Relaxed structures: SiH

Sheets with different numbers of (0001) layers were taken from layered SiH, stacked as in the bulk. Each sheet stands free in vacuum, and its atoms and in-plane lattice relaxed.

A sheet of SiH (P-3m1), 1 layer, relaxed in r2SCAN+D3(BJ) (VASP):
4
Lattice="3.8545 0 0 -1.9272 3.3381 0 0 0 16.7214" pbc="T T F"
H 1.927 1.113 6.508
Si 1.927 1.113 7.998
Si 0 2.225 8.723
H 0 2.225 10.214

A sheet of SiH (P-3m1), 1 layer, relaxed in rev-vdW-DF2 (VASP):
4
Lattice="3.8729 0 0 -1.9365 3.354 0 0 0 16.7214" pbc="T T F"
H 1.936 1.118 6.493
Si 1.936 1.118 7.997
Si 0 2.236 8.725
H 0 2.236 10.229

A sheet of SiH (P-3m1), 1 layer, relaxed in LDA (ABINIT):
4
Lattice="3.8279 0 0 -1.914 3.3151 0 0 0 16.7214" pbc="T T F"
H 1.914 1.105 6.503
Si 1.914 1.105 8.003
Si 0 2.21 8.718
H 0 2.21 10.218

A sheet of SiH (P-3m1), 1 layer, relaxed in r2SCAN+rVV10 (VASP):
4
Lattice="3.8557 0 0 -1.9278 3.3391 0 0 0 16.7214" pbc="T T F"
H 1.928 1.113 6.506
Si 1.928 1.113 7.998
Si 0 2.226 8.723
H 0 2.226 10.215

A sheet of SiH (P-3m1), 2 layers, relaxed in r2SCAN+D3(BJ) (VASP) (doubtful):
8
Lattice="3.8585 0 0 -1.9292 3.3415 0 0 0 21.6584" pbc="T T F"
H 1.929 1.114 6.498
Si 1.929 1.114 7.989
Si 0 2.228 8.708
H 0 2.228 10.196
H 1.929 1.114 11.463
Si 1.929 1.114 12.95
Si 0 2.228 13.67
H 0 2.228 15.16

A sheet of SiH (P-3m1), 2 layers, relaxed in rev-vdW-DF2 (VASP):
8
Lattice="3.8796 0 0 -1.9398 3.3598 0 0 0 21.6584" pbc="T T F"
H 1.94 1.12 6.485
Si 1.94 1.12 7.989
Si 0 2.24 8.712
H 0 2.24 10.214
H 1.94 1.12 11.444
Si 1.94 1.12 12.946
Si 0 2.24 13.669
H 0 2.24 15.174

A sheet of SiH (P-3m1), 2 layers, relaxed in LDA (ABINIT):
8
Lattice="3.8347 0 0 -1.9174 3.321 0 0 0 21.6584" pbc="T T F"
H 1.917 1.107 6.628
Si 1.917 1.107 8.128
Si 0 2.214 8.839
H 0 2.214 10.34
H 1.917 1.107 11.319
Si 1.917 1.107 12.82
Si 0 2.214 13.531
H 0 2.214 15.031

A sheet of SiH (P-3m1), 2 layers, relaxed in r2SCAN+rVV10 (VASP):
8
Lattice="3.8606 0 0 -1.9303 3.3434 0 0 0 21.6584" pbc="T T F"
H 1.93 1.114 6.469
Si 1.93 1.114 7.961
Si 0 2.229 8.682
H 0 2.229 10.172
H 1.93 1.114 11.486
Si 1.93 1.114 12.977
Si 0 2.229 13.698
H 0 2.229 15.19

A sheet of SiH (P-3m1), 4 layers, relaxed in r2SCAN+D3(BJ) (VASP):
16
Lattice="3.8587 0 0 -1.9294 3.3417 0 0 0 31.5326" pbc="T T F"
H 1.929 1.114 6.442
Si 1.929 1.114 7.933
Si 0 2.228 8.653
H 0 2.228 10.141
H 1.929 1.114 11.435
Si 1.929 1.114 12.923
Si 0 2.228 13.639
H 0 2.228 15.127
H 1.929 1.114 16.405
Si 1.929 1.114 17.893
Si 0 2.228 18.609
H 0 2.228 20.097
H 1.929 1.114 21.392
Si 1.929 1.114 22.88
Si 0 2.228 23.6
H 0 2.228 25.09

A sheet of SiH (P-3m1), 4 layers, relaxed in rev-vdW-DF2 (VASP):
16
Lattice="3.8803 0 0 -1.9402 3.3605 0 0 0 31.5326" pbc="T T F"
H 1.94 1.12 6.431
Si 1.94 1.12 7.935
Si 0 2.24 8.658
H 0 2.24 10.161
H 1.94 1.12 11.422
Si 1.94 1.12 12.925
Si 0 2.24 13.645
H 0 2.24 15.147
H 1.94 1.12 16.385
Si 1.94 1.12 17.888
Si 0 2.24 18.608
H 0 2.24 20.11
H 1.94 1.12 21.372
Si 1.94 1.12 22.874
Si 0 2.24 23.597
H 0 2.24 25.102

A sheet of SiH (P-3m1), 4 layers, relaxed in LDA (ABINIT):
16
Lattice="3.8386 0 0 -1.9193 3.3243 0 0 0 31.5326" pbc="T T F"
H 1.919 1.108 6.87
Si 1.919 1.108 8.37
Si 0 2.216 9.079
H 0 2.216 10.58
H 1.919 1.108 11.558
Si 1.919 1.108 13.06
Si 0 2.216 13.767
H 0 2.216 15.269
H 1.919 1.108 16.264
Si 1.919 1.108 17.765
Si 0 2.216 18.473
H 0 2.216 19.974
H 1.919 1.108 20.952
Si 1.919 1.108 22.453
Si 0 2.216 23.162
H 0 2.216 24.662

A sheet of SiH (P-3m1), 4 layers, relaxed in r2SCAN+rVV10 (VASP):
16
Lattice="3.8624 0 0 -1.9312 3.3449 0 0 0 31.5326" pbc="T T F"
H 1.931 1.115 6.439
Si 1.931 1.115 7.931
Si 0 2.23 8.652
H 0 2.23 10.142
H 1.931 1.115 11.436
Si 1.931 1.115 12.926
Si 0 2.23 13.644
H 0 2.23 15.134
H 1.931 1.115 16.399
Si 1.931 1.115 17.889
Si 0 2.23 18.606
H 0 2.23 20.097
H 1.931 1.115 21.391
Si 1.931 1.115 22.881
Si 0 2.23 23.601
H 0 2.23 25.093
